Relaxed structures: NaMgSO4F

One point defect at a time was put into NaMgSO4F: O vacancy (site 1 of 2); F vacancy; Mg-on-Na antisite. The perfect cell has 32 atoms. Its lattice was held, and the atoms relaxed.

NaMgSO4F (C2/c), relaxed in r2SCAN (VASP):
{"group": "C2/c", "cell": {"a": 6.603, "b": 8.543, "c": 7.027, "beta": 114.16}, "sites": [["F", "4e", 0, 0.0787, 0.25], ["Mg", "4a", 0, 0, 0], ["Na", "4e", 0, 0.3301, 0.25], ["O", "8f", 0.0996, 0.2239, 0.6382], ["O", "8f", 0.1699, 0.4254, 0.9015], ["S", "4e", 0, 0.3231, 0.75]]}

NaMgSO4F (C2/c), relaxed in PBEsol (VASP):
{"group": "C2/c", "cell": {"a": 6.647, "b": 8.585, "c": 7.068, "beta": 114.18}, "sites": [["F", "4e", 0, 0.0789, 0.25], ["Mg", "4a", 0, 0, 0], ["Na", "4e", 0, 0.3309, 0.25], ["O", "8f", 0.099, 0.2229, 0.6375], ["O", "8f", 0.1703, 0.4246, 0.9011], ["S", "4e", 0, 0.3222, 0.75]]}

NaMgSO4F (C2/c), relaxed in vdW-DF3-opt1 (Quantum ESPRESSO):
{"group": "C2/c", "cell": {"a": 6.606, "b": 8.594, "c": 7.021, "beta": 114.09}, "sites": [["F", "4e", 0, 0.0798, 0.25], ["Mg", "4a", 0, 0, 0], ["Na", "4e", 0, 0.3316, 0.25], ["O", "8f", 0.1025, 0.2224, 0.6388], ["O", "8f", 0.1696, 0.4243, 0.9046], ["S", "4e", 0, 0.3218, 0.75]]}

NaMgSO4F (C2/c), relaxed in LDA (SIESTA):
{"group": "C2/c", "cell": {"a": 6.476, "b": 8.493, "c": 6.896, "beta": 113.69}, "sites": [["F", "4e", 0, 0.0854, 0.25], ["Mg", "4a", 0, 0, 0], ["Na", "4e", 0, 0.3346, 0.25], ["O", "8f", 0.1099, 0.2208, 0.6407], ["O", "8f", 0.1688, 0.4249, 0.911], ["S", "4e", 0, 0.3213, 0.75]]}

A neutral O vacancy (site 1 of 2) in NaMgSO4F (C2/c), 32-atom cell, relaxed in r2SCAN (VASP):
31
Lattice="6.603 0 -0.017 -0.4419 -4.2713 -6.4104 -0.4419 4.2713 -6.4104" pbc="T T T"
Mg -0.852 0.007 -12.775
F 4.871 -0.688 -11.256
O 2.307 -0.586 -10.101
Mg 4.216 -0.011 -9.609
O -0.441 0.67 -8.983
O 1.256 2.367 -8.751
O 4.561 -1.892 -8.716
Na 0.345 -1.454 -8.233
Na 3.709 2.852 -8.247
S 3.6 -2.794 -8.05
S 0.288 1.517 -8.022
F 3.616 0.729 -7.932
O 2.595 -1.991 -7.308
O 5.939 2.355 -7.276
O 4.289 -3.69 -7.111
O 0.998 0.625 -7.075
Mg 2.823 -0.178 -6.5
O 4.713 -0.594 -5.745
O 1.431 3.675 -5.695
O -0.234 -2.339 -5.509
Na 5.664 1.453 -4.933
S 5.405 -1.495 -4.797
F 2.119 -0.638 -4.831
S 2.195 2.745 -4.768
Na 2.048 -2.831 -4.7
O 4.42 -2.343 -4.084
O 1.133 1.92 -4.023
O 6.103 -0.641 -3.816
Mg 1.425 0.038 -3.204
O 3.363 0.641 -2.648
F 0.736 0.668 -1.572

A neutral O vacancy (site 1 of 2) in NaMgSO4F (C2/c), 32-atom cell, relaxed in PBEsol (VASP):
31
Lattice="6.6465 0 -0.0173 -0.4447 -4.2923 -6.4467 -0.4447 4.2923 -6.4467" pbc="T T T"
Mg -0.856 0.004 -12.847
F 4.887 -0.693 -11.328
O 2.319 -0.59 -10.15
Mg 4.238 -0.014 -9.668
O -0.445 0.677 -9.032
O 4.59 -1.893 -8.771
O 1.264 2.386 -8.807
Na 0.341 -1.459 -8.276
Na 3.744 2.87 -8.303
S 3.625 -2.804 -8.1
S 0.295 1.529 -8.069
F 3.647 0.733 -7.976
O 2.613 -2.001 -7.349
O 5.985 2.37 -7.312
O 4.323 -3.707 -7.161
O 1.015 0.633 -7.12
Mg 2.848 -0.184 -6.542
O 4.742 -0.601 -5.775
O 1.429 3.693 -5.711
O -0.238 -2.358 -5.547
Na 5.707 1.457 -4.964
F 2.135 -0.634 -4.862
S 5.441 -1.509 -4.825
S 2.203 2.756 -4.785
Na 2.051 -2.847 -4.717
O 4.452 -2.362 -4.104
O 1.134 1.929 -4.03
O 6.149 -0.65 -3.841
Mg 1.437 0.041 -3.222
O 3.385 0.649 -2.669
F 0.745 0.667 -1.578

A neutral O vacancy (site 1 of 2) in NaMgSO4F (C2/c), 32-atom cell, relaxed in LDA (SIESTA):
31
Lattice="6.4765 0 0.0092 -0.4586 -4.2464 -6.3154 -0.4586 4.2464 -6.3154" pbc="T T T"
Mg -0.872 -0.005 -12.573
F 4.707 -0.733 -11.066
O 2.181 -0.597 -9.874
Mg 4.09 -0.002 -9.433
O -0.451 0.683 -8.918
O 1.261 2.374 -8.599
O 4.499 -1.834 -8.527
Na 0.333 -1.407 -8.14
Na 3.617 2.885 -8.142
S 3.503 -2.755 -7.906
S 0.252 1.52 -7.904
F 3.529 0.797 -7.781
O 2.458 -1.964 -7.177
O 5.746 2.366 -7.148
O 4.157 -3.675 -6.941
O 0.916 0.604 -6.924
Mg 2.746 -0.148 -6.377
O 4.64 -0.597 -5.694
O 1.455 3.619 -5.684
O -0.184 -2.355 -5.401
Na 5.468 1.412 -4.837
S 5.286 -1.508 -4.699
F 2.066 -0.693 -4.733
S 2.162 2.685 -4.686
Na 2.005 -2.853 -4.648
O 4.257 -2.362 -4.026
O 1.034 1.875 -3.985
O 5.933 -0.647 -3.662
Mg 1.376 0.03 -3.14
O 3.322 0.672 -2.664
F 0.719 0.722 -1.533

A neutral F vacancy in NaMgSO4F (C2/c), 32-atom cell, spin-polarized, relaxed in r2SCAN (VASP):
31
Lattice="6.603 0 -0.017 -0.4419 -4.2713 -6.4104 -0.4419 4.2713 -6.4104" pbc="T T T"
F 5.006 -0.637 -11.267
O 2.386 -0.628 -10.24
Mg 4.282 0.001 -9.638
O -0.425 0.62 -8.976
O 4.524 -1.908 -8.754
O 1.236 2.345 -8.722
S 3.56 -2.752 -8.012
Na 0.248 -1.48 -7.989
F 3.562 0.662 -8.012
S 0.26 1.492 -8.004
Na 3.559 2.819 -8.019
O 2.595 -1.909 -7.268
O 5.885 2.345 -7.304
O 4.281 -3.626 -7.066
O 0.944 0.622 -7.03
Mg 2.841 0.004 -6.386
O 4.739 -0.631 -5.787
O 1.46 3.642 -5.775
O -0.183 -2.337 -5.529
O 3.109 1.909 -5.507
Na 5.466 1.475 -4.871
Na 2.116 -2.798 -4.762
S 5.43 -1.503 -4.819
F 2.117 -0.637 -4.757
S 2.137 2.768 -4.795
O 4.458 -2.362 -4.106
O 1.147 1.935 -4.067
O 6.106 -0.626 -3.84
Mg 1.37 0.022 -3.131
O 3.282 0.646 -2.547
Mg 0.034 0.019 -0.056

A neutral F vacancy in NaMgSO4F (C2/c), 32-atom cell, spin-polarized, relaxed in PBEsol (VASP):
31
Lattice="6.6465 0 -0.0173 -0.4447 -4.2923 -6.4467 -0.4447 4.2923 -6.4467" pbc="T T T"
F 5.037 -0.644 -11.324
O 2.404 -0.636 -10.3
Mg 4.31 0.004 -9.69
O -0.432 0.632 -9.025
O 4.556 -1.912 -8.808
O 1.243 2.367 -8.774
S 3.586 -2.761 -8.059
F 3.585 0.668 -8.058
Na 3.586 2.838 -8.06
Na 0.264 -1.49 -8.049
S 0.262 1.509 -8.049
O 2.616 -1.913 -7.308
O 5.928 2.367 -7.341
O 4.314 -3.641 -7.111
O 0.956 0.631 -7.074
Mg 2.861 0.004 -6.426
O 4.766 -0.635 -5.814
O 1.465 3.657 -5.807
O -0.189 -2.354 -5.565
O 3.127 1.913 -5.543
Na 5.49 1.477 -4.879
Na 2.124 -2.817 -4.788
S 5.465 -1.516 -4.845
F 2.132 -0.645 -4.793
S 2.15 2.776 -4.823
O 4.487 -2.38 -4.126
O 1.156 1.937 -4.087
O 6.15 -0.636 -3.86
Mg 1.385 0.018 -3.161
O 3.302 0.653 -2.563
Mg 0.028 0.018 -0.044

A neutral F vacancy in NaMgSO4F (C2/c), 32-atom cell, spin-polarized, relaxed in LDA (SIESTA):
31
Lattice="6.4765 0 0.0092 -0.4586 -4.2464 -6.3154 -0.4586 4.2464 -6.3154" pbc="T T T"
F 4.876 -0.674 -11.093
O 2.272 -0.627 -10.006
Mg 4.169 0.001 -9.482
O -0.413 0.613 -8.907
O 4.469 -1.875 -8.586
O 1.241 2.348 -8.567
S 3.462 -2.723 -7.876
Na 0.225 -1.445 -7.886
F 3.462 0.704 -7.877
S 0.224 1.49 -7.883
Na 3.464 2.833 -7.879
O 2.453 -1.877 -7.164
O 5.685 2.35 -7.19
O 4.14 -3.603 -6.88
O 0.859 0.612 -6.858
Mg 2.754 0.001 -6.273
O 4.651 -0.628 -5.749
O 1.45 3.628 -5.735
O -0.141 -2.338 -5.445
O 3.083 1.873 -5.389
Na 5.348 1.441 -4.807
S 5.304 -1.504 -4.734
F 2.047 -0.673 -4.662
S 2.078 2.742 -4.706
Na 2.037 -2.805 -4.637
O 4.299 -2.374 -4.05
O 1.046 1.91 -4.004
O 5.933 -0.619 -3.705
Mg 1.317 0.033 -3.051
O 3.243 0.644 -2.556
Mg 0.048 0.034 -0.081

A neutral Mg-on-Na antisite in NaMgSO4F (C2/c), 32-atom cell, relaxed in r2SCAN (VASP):
32
Lattice="6.603 0 -0.017 -0.4419 -4.2713 -6.4104 -0.4419 4.2713 -6.4104" pbc="T T T"
F 5.023 -0.694 -11.208
O 2.413 -0.585 -10.296
Mg 4.263 0.022 -9.633
O -0.387 0.537 -8.876
O 4.615 -1.936 -8.769
O 1.222 2.352 -8.766
Mg 0.123 -1.56 -8.371
Na 3.591 2.803 -8.082
S 3.601 -2.786 -8.035
F 3.564 0.654 -8.004
S 0.264 1.542 -7.973
O 5.841 2.421 -7.374
O 2.617 -1.928 -7.33
O 4.288 -3.669 -7.068
O 0.952 0.805 -6.91
Mg 6.157 -4.246 -6.401
Mg 2.808 -0.033 -6.432
O 4.72 -0.696 -5.766
O 1.443 3.608 -5.795
O 3.114 1.881 -5.489
O -0.199 -2.41 -5.409
Na 5.477 1.419 -4.992
Na 2.159 -2.813 -4.859
S 5.428 -1.515 -4.767
F 2.122 -0.679 -4.816
S 2.16 2.775 -4.811
O 4.45 -2.335 -4
O 1.177 1.974 -3.991
O 6.118 -0.588 -3.843
Mg 1.431 -0.038 -3.212
O 3.349 0.619 -2.598
F 0.713 0.762 -1.615

A neutral Mg-on-Na antisite in NaMgSO4F (C2/c), 32-atom cell, relaxed in PBEsol (VASP):
32
Lattice="6.6465 0 -0.0173 -0.4447 -4.2923 -6.4467 -0.4447 4.2923 -6.4467" pbc="T T T"
F 5.039 -0.692 -11.28
O 2.426 -0.588 -10.342
Mg 4.302 0.016 -9.682
O -0.382 0.528 -8.943
O 4.655 -1.926 -8.798
O 1.237 2.362 -8.808
Mg 0.186 -1.554 -8.361
S 3.612 -2.778 -8.085
F 3.596 0.669 -8.051
Na 3.604 2.827 -8.127
S 0.271 1.534 -8.024
O 2.585 -1.909 -7.408
O 5.89 2.41 -7.399
O 4.281 -3.66 -7.087
O 0.962 0.747 -6.978
Mg 2.846 -0.022 -6.463
Mg 6.181 -4.274 -6.443
O 4.751 -0.685 -5.808
O 1.433 3.62 -5.808
O -0.195 -2.405 -5.507
O 3.119 1.886 -5.512
Na 5.497 1.432 -4.974
Na 2.167 -2.833 -4.894
S 5.473 -1.526 -4.82
F 2.151 -0.685 -4.842
S 2.163 2.785 -4.82
O 4.5 -2.362 -4.049
O 1.181 1.982 -3.981
O 6.178 -0.607 -3.884
Mg 1.442 -0.037 -3.233
O 3.38 0.631 -2.626
F 0.716 0.76 -1.62

A neutral Mg-on-Na antisite in NaMgSO4F (C2/c), 32-atom cell, relaxed in vdW-DF3-opt1 (Quantum ESPRESSO):
32
Lattice="6.6058 0 -0.0114 -0.4476 -4.2968 -6.4086 -0.4476 4.2968 -6.4086" pbc="T T T"
F 4.998 -0.704 -11.212
O 2.396 -0.593 -10.262
Mg 4.282 0.01 -9.614
O -0.367 0.534 -8.915
O 4.635 -1.921 -8.732
O 1.246 2.371 -8.742
Mg 0.251 -1.553 -8.277
Na 3.556 2.841 -8.05
S 3.567 -2.767 -8.04
F 3.57 0.678 -8
S 0.261 1.541 -7.978
O 2.495 -1.887 -7.407
O 5.828 2.418 -7.359
O 4.204 -3.638 -7.001
O 0.931 0.746 -6.915
Mg 6.125 -4.278 -6.403
Mg 2.824 -0.017 -6.42
O 4.722 -0.692 -5.786
O 1.431 3.619 -5.796
O -0.182 -2.412 -5.472
O 3.12 1.888 -5.483
Na 2.162 -2.85 -4.866
Na 5.471 1.424 -4.928
S 5.432 -1.534 -4.786
F 2.129 -0.7 -4.816
S 2.151 2.784 -4.796
O 4.452 -2.375 -4.026
O 1.164 1.974 -3.965
O 6.123 -0.614 -3.835
Mg 1.429 -0.042 -3.215
O 3.369 0.627 -2.633
F 0.708 0.759 -1.609
